Relaxed structures: ScNbCo4

In ScNbCo4, every Sc atom was replaced by La, Er or Lu. Each began in the structure of ScNbCo4, and the atoms and the lattice relaxed within its symmetry.

ScNbCo4 (F-43m), relaxed in PBEsol (VASP):
{"group": "F-43m", "cell": {"a": 6.681}, "sites": [["Co", "16e", 0.1257, 0.1257, 0.6257], ["Nb", "4c", 0.25, 0.25, 0.25], ["Sc", "4a", 0, 0, 0]]}

ScNbCo4 (F-43m), relaxed in TM (VASP):
{"group": "F-43m", "cell": {"a": 6.713}, "sites": [["Co", "16e", 0.1256, 0.1256, 0.6256], ["Nb", "4c", 0.25, 0.25, 0.25], ["Sc", "4a", 0, 0, 0]]}

LaNbCo4 (F-43m), unstable to distortion according to a learned potential, relaxed in PBEsol (VASP):
{"group": "F-43m", "cell": {"a": 6.885}, "sites": [["Co", "16e", 0.1244, 0.1244, 0.6244], ["La", "4a", 0, 0, 0], ["Nb", "4c", 0.25, 0.25, 0.25]]}

LaNbCo4 (F-43m), unstable to distortion according to a learned potential, relaxed in TM (VASP):
{"group": "F-43m", "cell": {"a": 6.914}, "sites": [["Co", "16e", 0.1243, 0.1243, 0.6243], ["La", "4a", 0, 0, 0], ["Nb", "4c", 0.25, 0.25, 0.25]]}

LuNbCo4 (F-43m), relaxed in TM (VASP):
{"group": "F-43m", "cell": {"a": 6.786}, "sites": [["Co", "16e", 0.1254, 0.1254, 0.6254], ["Lu", "4a", 0, 0, 0], ["Nb", "4c", 0.25, 0.25, 0.25]]}
